Relaxed structures: InGaSeTe

One point defect at a time was put into InGaSeTe: In-on-Ga antisite (site 3 of 3); Se vacancy (site 1 of 3); Se vacancy (site 2 of 3). The perfect cell has 36 atoms. Its lattice was held, and the atoms relaxed.

InGaSeTe (P3m1), relaxed in r2SCAN+D3(BJ):
{"group": "P3m1", "cell": {"a": 4.043, "c": 25.404}, "sites": [["Ga", "1a", 0, 0, 0.9449], ["Ga", "1b", "1/3", "2/3", 0.7225], ["Ga", "1c", "2/3", "1/3", 0.3881], ["In", "1a", 0, 0, 0.0472], ["In", "1b", "1/3", "2/3", 0.6198], ["In", "1c", "2/3", "1/3", 0.285], ["Se", "1a", 0, 0, 0.236], ["Se", "1a", 0, 0, 0.4289], ["Se", "1c", "2/3", "1/3", 0.7633], ["Te", "1b", "1/3", "2/3", 0.107], ["Te", "1b", "1/3", "2/3", 0.895], ["Te", "1c", "2/3", "1/3", 0.5602]]}

InGaSeTe (P3m1), relaxed in rVV10:
{"group": "P3m1", "cell": {"a": 4.145, "c": 25.13}, "sites": [["Ga", "1a", 0, 0, 0.0566], ["Ga", "1b", "1/3", "2/3", 0.2759], ["Ga", "1c", "2/3", "1/3", 0.6103], ["In", "1a", 0, 0, 0.951], ["In", "1b", "1/3", "2/3", 0.3819], ["In", "1c", "2/3", "1/3", 0.7168], ["Se", "1a", 0, 0, 0.5683], ["Se", "1a", 0, 0, 0.767], ["Se", "1c", "2/3", "1/3", 0.2338], ["Te", "1b", "1/3", "2/3", 0.1078], ["Te", "1b", "1/3", "2/3", 0.8899], ["Te", "1c", "2/3", "1/3", 0.4427]]}

A neutral In-on-Ga antisite (site 3 of 3) in InGaSeTe (P3m1), 36-atom cell, relaxed in r2SCAN+D3(BJ):
{"group": "P31m", "cell": {"a": 7.002, "c": 25.404}, "sites": [["Ga", "2b", "1/3", "2/3", 0.6118], ["Ga", "3c", 0, 0.3325, 0.2767], ["Ga", "3c", 0, 0.6666, 0.0557], ["In", "1a", 0, 0, 0.6111], ["In", "1a", 0, 0, 0.7202], ["In", "2b", "1/3", "2/3", 0.7151], ["In", "3c", 0, 0.3323, 0.3793], ["In", "3c", 0, 0.6667, 0.9535], ["Se", "1a", 0, 0, 0.2355], ["Se", "2b", "1/3", "2/3", 0.2361], ["Se", "3c", 0, 0.645, 0.5685], ["Se", "3c", 0, 0.6617, 0.7658], ["Te", "1a", 0, 0, 0.4396], ["Te", "2b", "1/3", "2/3", 0.4385], ["Te", "3c", 0, 0.3332, 0.8937], ["Te", "3c", 0, 0.3333, 0.1056]]}

A neutral In-on-Ga antisite (site 3 of 3) in InGaSeTe (P3m1), 36-atom cell, relaxed in rVV10:
{"group": "P31m", "cell": {"a": 7.179, "c": 25.13}, "sites": [["Ga", "2b", "1/3", "2/3", 0.3895], ["Ga", "3c", 0, 0.3334, 0.9428], ["Ga", "3c", 0, 0.6676, 0.7249], ["In", "1a", 0, 0, 0.2784], ["In", "1a", 0, 0, 0.3907], ["In", "2b", "1/3", "2/3", 0.2829], ["In", "3c", 0, 0.3333, 0.0483], ["In", "3c", 0, 0.6678, 0.619], ["Se", "1a", 0, 0, 0.7674], ["Se", "2b", "1/3", "2/3", 0.7667], ["Se", "3c", 0, 0.3376, 0.2312], ["Se", "3c", 0, 0.3549, 0.4342], ["Te", "1a", 0, 0, 0.5576], ["Te", "2b", "1/3", "2/3", 0.5588], ["Te", "3c", 0, 0.6666, 0.8917], ["Te", "3c", 0, 0.6667, 0.1093]]}

A neutral Se vacancy (site 1 of 3) in InGaSeTe (P3m1), 36-atom cell, relaxed in r2SCAN+D3(BJ):
{"group": "P31m", "cell": {"a": 7.002, "c": 25.404}, "sites": [["Ga", "1a", 0, 0, 0.052], ["Ga", "2b", "1/3", "2/3", 0.0507], ["Ga", "3c", 0, 0.3233, 0.6162], ["Ga", "3c", 0, 0.6668, 0.2778], ["In", "1a", 0, 0, 0.9498], ["In", "2b", "1/3", "2/3", 0.9481], ["In", "3c", 0, 0.2886, 0.7205], ["In", "3c", 0, 0.6671, 0.3807], ["Se", "1a", 0, 0, 0.5705], ["Se", "2b", "1/3", "2/3", 0.5784], ["Se", "2b", "1/3", "2/3", 0.7626], ["Se", "3c", 0, 0.3334, 0.2368], ["Te", "3c", 0, 0.3339, 0.4404], ["Te", "3c", 0, 0.6654, 0.1012], ["Te", "3c", 0, 0.6692, 0.8886]]}

A neutral Se vacancy (site 1 of 3) in InGaSeTe (P3m1), 36-atom cell, relaxed in rVV10:
{"group": "P31m", "cell": {"a": 7.179, "c": 25.13}, "sites": [["Ga", "1a", 0, 0, 0.9459], ["Ga", "2b", "1/3", "2/3", 0.9476], ["Ga", "3c", 0, 0.3329, 0.7235], ["Ga", "3c", 0, 0.6752, 0.3856], ["In", "1a", 0, 0, 0.0514], ["In", "2b", "1/3", "2/3", 0.0537], ["In", "3c", 0, 0.3328, 0.6173], ["In", "3c", 0, 0.7123, 0.2775], ["Se", "1a", 0, 0, 0.4324], ["Se", "2b", "1/3", "2/3", 0.2345], ["Se", "2b", "1/3", "2/3", 0.4252], ["Se", "3c", 0, 0.6665, 0.7658], ["Te", "3c", 0, 0.3301, 0.1144], ["Te", "3c", 0, 0.3349, 0.8957], ["Te", "3c", 0, 0.6658, 0.5565]]}

A neutral Se vacancy (site 2 of 3) in InGaSeTe (P3m1), 36-atom cell, relaxed in r2SCAN+D3(BJ):
35
Lattice="6.0639 3.501 0 6.0639 -3.501 0 0 0 -25.4038" pbc="T T T"
Ga 4.025 -0.008 -23.986
Ga 8.067 -0.007 -23.986
Ga 12.107 -0.009 -23.978
Te 8.067 -2.341 -22.715
Te 6.045 1.156 -22.712
Te 10.085 1.16 -22.712
Se 6.011 -1.189 -19.396
Se 10.065 -1.188 -19.402
Se 8.036 2.304 -19.396
Ga 8.041 -2.356 -18.379
Ga 6.013 1.143 -18.357
Ga 10.057 1.14 -18.357
In 8.036 -2.359 -15.779
In 6.014 1.139 -15.746
In 10.055 1.143 -15.746
Te 6.026 -1.205 -14.241
Te 10.047 -1.198 -14.229
Te 8.03 2.325 -14.241
Se 4.049 -0.363 -10.993
Se 7.771 0.192 -10.993
Ga 10.417 -0.984 -10.582
Ga 5.975 -0.546 -9.572
Ga 8.576 1.952 -9.572
In 10.093 -1.172 -7.621
In 2.087 -1.167 -7.008
In 6.094 -1.105 -7.008
Se 12.077 -0.026 -6.061
Se 8.216 -0.047 -5.92
Se 4.064 0.142 -5.92
Te 8.067 -2.341 -2.69
Te 6.054 1.168 -2.696
Te 10.099 1.163 -2.696
In 4.031 -0.004 -1.18
In 8.073 -0.003 -1.18
In 12.113 -0.005 -1.168

A neutral Se vacancy (site 2 of 3) in InGaSeTe (P3m1), 36-atom cell, relaxed in rVV10:
35
Lattice="6.2171 3.5894 0 6.2171 -3.5894 0 0 0 -25.1299" pbc="T T T"
Ga 4.141 0 -23.69
Ga 8.284 0.002 -23.69
Ga 12.428 0 -23.68
Te 8.287 -2.391 -22.4
Te 6.211 1.194 -22.399
Te 10.354 1.197 -22.399
Se 6.166 -1.214 -19.273
Se 10.331 -1.211 -19.264
Se 8.246 2.363 -19.273
Ga 8.247 -2.414 -18.241
Ga 6.177 1.172 -18.203
Ga 10.318 1.179 -18.203
In 8.224 -2.427 -15.589
In 6.19 1.162 -15.535
In 10.315 1.195 -15.535
Te 6.189 -1.238 -14.005
Te 10.299 -1.229 -14.038
Te 8.237 2.395 -14.005
Se 4.141 -0.411 -10.935
Se 7.928 0.207 -10.935
Ga 10.646 -1.029 -10.645
Ga 6.117 -0.614 -9.472
Ga 8.741 2.02 -9.472
In 10.339 -1.206 -7.572
In 2.112 -1.197 -6.84
In 6.233 -1.156 -6.84
Se 12.356 -0.042 -5.89
Se 8.411 -0.057 -5.779
Se 4.154 0.139 -5.779
Te 4.153 -2.389 -2.738
Te 8.286 -2.392 -2.733
Te 6.221 1.207 -2.738
In 6.218 -3.586 -1.197
In 4.148 0.005 -1.21
In 8.293 0.005 -1.21
